Relaxed structures: TaWS2Se2

Sheets with different numbers of (100) layers were taken from layered TaWS2Se2, stacked as in the bulk. Indices refer to the conventional cell of the ordered crystal (Cm). Each sheet stands free in vacuum, and its atoms and in-plane lattice relaxed.

A sheet of TaWS2Se2 (Cm), 1 layer, relaxed in PBE+D3(BJ) (GPAW):
6
Lattice="3.3043 0 0 0 5.7291 0 0 0 16.366" pbc="T T F"
Se 1.652 0.937 6.488
S 0 3.862 6.638
Ta 0 1.956 8.184
W 1.652 4.748 8.184
S 0 3.862 9.729
Se 1.652 0.937 9.88

A sheet of TaWS2Se2 (Cm), 2 layers, relaxed in PBE+D3(BJ) (GPAW):
12
Lattice="3.3003 0 0 0 5.7231 0 0 0 22.5066" pbc="T T F"
Se 1.65 0.922 6.478
S 0 3.854 6.624
Ta 0 1.956 8.171
W 1.65 4.726 8.182
S 0 3.846 9.728
Se 1.65 0.93 9.855
Se 0 1.868 12.782
Se 1.65 4.755 12.751
W 1.65 0.912 14.467
Ta 0 3.813 14.494
S 0 1.849 15.985
S 1.65 4.771 16.018
